Relaxed structures: MgSn5

A uniaxial stress strained MgSn5 along [0001]. Positive strain is tensile. The atoms and the rest of the lattice relaxed, so that the only stress is the imposed one.

MgSn5 (P-62m), relaxed in LDA (VASP) (doubtful: the k-mesh, or the interpolation on it, may be too coarse):
{"group": "P-62m", "cell": {"a": 5.653, "c": 5.38}, "sites": [["Mg", "1a", 0, 0, 0], ["Sn", "2c", "1/3", "2/3", 0], ["Sn", "3g", 0, 0.3255, 0.5]]}

MgSn5 (P-62m), relaxed in OFR2 (VASP) (doubtful: the k-mesh, or the interpolation on it, may be too coarse):
{"group": "P-62m", "cell": {"a": 5.674, "c": 5.417}, "sites": [["Mg", "1a", 0, 0, 0], ["Sn", "2c", "1/3", "2/3", 0], ["Sn", "3g", 0, 0.324, 0.5]]}

MgSn5 (P-62m), relaxed in optB88-vdW (CP2K) (doubtful: the k-mesh, or the interpolation on it, may be too coarse):
{"group": "P-62m", "cell": {"a": 5.926, "c": 5.686}, "sites": [["Mg", "1a", 0, 0, 0], ["Sn", "2c", "1/3", "2/3", 0], ["Sn", "3g", 0, 0.3254, 0.5]]}

MgSn5 (P-62m), +0.75% uniaxial strain along [0001], relaxed in PBEsol (our DFT code) (doubtful: the k-mesh, or the interpolation on it, may be too coarse):
{"group": "P-62m", "cell": {"a": 5.68, "c": 5.459}, "sites": [["Mg", "1a", 0, 0, 0], ["Sn", "2c", "1/3", "2/3", 0], ["Sn", "3g", 0, 0.3263, 0.5]]}

MgSn5 (P-62m), +0.75% uniaxial strain along [0001], relaxed in r2SCAN (our DFT code) (doubtful: the k-mesh, or the interpolation on it, may be too coarse):
{"group": "P-62m", "cell": {"a": 5.717, "c": 5.51}, "sites": [["Mg", "1a", 0, 0, 0], ["Sn", "2c", "1/3", "2/3", 0], ["Sn", "3g", 0, 0.3244, 0.5]]}

MgSn5 (P-62m), +0.75% uniaxial strain along [0001], relaxed in OFR2 (VASP) (doubtful: the k-mesh, or the interpolation on it, may be too coarse):
{"group": "P-62m", "cell": {"a": 5.665, "c": 5.456}, "sites": [["Mg", "1a", 0, 0, 0], ["Sn", "2c", "1/3", "2/3", 0], ["Sn", "3g", 0, 0.3248, 0.5]]}

MgSn5 (P-62m), +0.75% uniaxial strain along [0001], relaxed in optB88-vdW (CP2K) (doubtful: the k-mesh, or the interpolation on it, may be too coarse):
{"group": "P-62m", "cell": {"a": 5.916, "c": 5.729}, "sites": [["Mg", "1a", 0, 0, 0], ["Sn", "2c", "1/3", "2/3", 0], ["Sn", "3g", 0, 0.326, 0.5]]}

MgSn5 (P-62m), +1.5% uniaxial strain along [0001], relaxed in PBEsol (our DFT code) (doubtful: the k-mesh, or the interpolation on it, may be too coarse):
{"group": "P-62m", "cell": {"a": 5.67, "c": 5.5}, "sites": [["Mg", "1a", 0, 0, 0], ["Sn", "2c", "1/3", "2/3", 0], ["Sn", "3g", 0, 0.3271, 0.5]]}

MgSn5 (P-62m), +1.5% uniaxial strain along [0001], relaxed in r2SCAN (our DFT code) (doubtful: the k-mesh, or the interpolation on it, may be too coarse):
{"group": "P-62m", "cell": {"a": 5.706, "c": 5.551}, "sites": [["Mg", "1a", 0, 0, 0], ["Sn", "2c", "1/3", "2/3", 0], ["Sn", "3g", 0, 0.3252, 0.5]]}

MgSn5 (P-62m), +1.5% uniaxial strain along [0001], relaxed in OFR2 (VASP) (doubtful: the k-mesh, or the interpolation on it, may be too coarse):
{"group": "P-62m", "cell": {"a": 5.664, "c": 5.497}, "sites": [["Mg", "1a", 0, 0, 0], ["Sn", "2c", "1/3", "2/3", 0], ["Sn", "3g", 0, 0.3254, 0.5]]}

MgSn5 (P-62m), +1.5% uniaxial strain along [0001], relaxed in optB88-vdW (CP2K) (doubtful: the k-mesh, or the interpolation on it, may be too coarse):
{"group": "P-62m", "cell": {"a": 5.905, "c": 5.771}, "sites": [["Mg", "1a", 0, 0, 0], ["Sn", "2c", "1/3", "2/3", 0], ["Sn", "3g", 0, 0.3267, 0.5]]}

MgSn5 (P-62m), +2.25% uniaxial strain along [0001], relaxed in PBEsol (our DFT code) (doubtful: the k-mesh, or the interpolation on it, may be too coarse):
{"group": "P-62m", "cell": {"a": 5.66, "c": 5.54}, "sites": [["Mg", "1a", 0, 0, 0], ["Sn", "2c", "1/3", "2/3", 0], ["Sn", "3g", 0, 0.328, 0.5]]}

MgSn5 (P-62m), +2.25% uniaxial strain along [0001], relaxed in LDA (VASP) (doubtful: the k-mesh, or the interpolation on it, may be too coarse):
{"group": "P-62m", "cell": {"a": 5.624, "c": 5.501}, "sites": [["Mg", "1a", 0, 0, 0], ["Sn", "2c", "1/3", "2/3", 0], ["Sn", "3g", 0, 0.3277, 0.5]]}

MgSn5 (P-62m), +2.25% uniaxial strain along [0001], relaxed in r2SCAN (our DFT code) (doubtful: the k-mesh, or the interpolation on it, may be too coarse):
{"group": "P-62m", "cell": {"a": 5.696, "c": 5.592}, "sites": [["Mg", "1a", 0, 0, 0], ["Sn", "2c", "1/3", "2/3", 0], ["Sn", "3g", 0, 0.3262, 0.5]]}

MgSn5 (P-62m), +2.25% uniaxial strain along [0001], relaxed in OFR2 (VASP) (doubtful: the k-mesh, or the interpolation on it, may be too coarse):
{"group": "P-62m", "cell": {"a": 5.654, "c": 5.538}, "sites": [["Mg", "1a", 0, 0, 0], ["Sn", "2c", "1/3", "2/3", 0], ["Sn", "3g", 0, 0.3264, 0.5]]}

MgSn5 (P-62m), +2.25% uniaxial strain along [0001], relaxed in HSE06 (our DFT code) (doubtful: the k-mesh, or the interpolation on it, may be too coarse):
{"group": "P-62m", "cell": {"a": 5.682, "c": 5.62}, "sites": [["Mg", "1a", 0, 0, 0], ["Sn", "2c", "1/3", "2/3", 0], ["Sn", "3g", 0, 0.3298, 0.5]]}

MgSn5 (P-62m), +2.25% uniaxial strain along [0001], relaxed in optB88-vdW (CP2K) (doubtful: the k-mesh, or the interpolation on it, may be too coarse):
{"group": "P-62m", "cell": {"a": 5.894, "c": 5.814}, "sites": [["Mg", "1a", 0, 0, 0], ["Sn", "2c", "1/3", "2/3", 0], ["Sn", "3g", 0, 0.3274, 0.5]]}

MgSn5 (P-62m), +2.25% uniaxial strain along [0001], other dimensions held, relaxed in PBEsol (our DFT code) (doubtful: the k-mesh, or the interpolation on it, may be too coarse):
{"group": "P-62m", "cell": {"a": 5.69, "c": 5.54}, "sites": [["Mg", "1a", 0, 0, 0], ["Sn", "2c", "1/3", "2/3", 0], ["Sn", "3g", 0, 0.3276, 0.5]]}

MgSn5 (P-62m), +2.25% uniaxial strain along [0001], other dimensions held, relaxed in r2SCAN (our DFT code) (doubtful: the k-mesh, or the interpolation on it, may be too coarse):
{"group": "P-62m", "cell": {"a": 5.727, "c": 5.592}, "sites": [["Mg", "1a", 0, 0, 0], ["Sn", "2c", "1/3", "2/3", 0], ["Sn", "3g", 0, 0.3256, 0.5]]}

MgSn5 (P-62m), +2.25% uniaxial strain along [0001], other dimensions held, relaxed in OFR2 (VASP) (doubtful: the k-mesh, or the interpolation on it, may be too coarse):
{"group": "P-62m", "cell": {"a": 5.674, "c": 5.538}, "sites": [["Mg", "1a", 0, 0, 0], ["Sn", "2c", "1/3", "2/3", 0], ["Sn", "3g", 0, 0.3261, 0.5]]}

MgSn5 (P-62m), +2.25% uniaxial strain along [0001], other dimensions held, relaxed in optB88-vdW (CP2K) (doubtful: the k-mesh, or the interpolation on it, may be too coarse):
{"group": "P-62m", "cell": {"a": 5.926, "c": 5.814}, "sites": [["Mg", "1a", 0, 0, 0], ["Sn", "2c", "1/3", "2/3", 0], ["Sn", "3g", 0, 0.3272, 0.5]]}
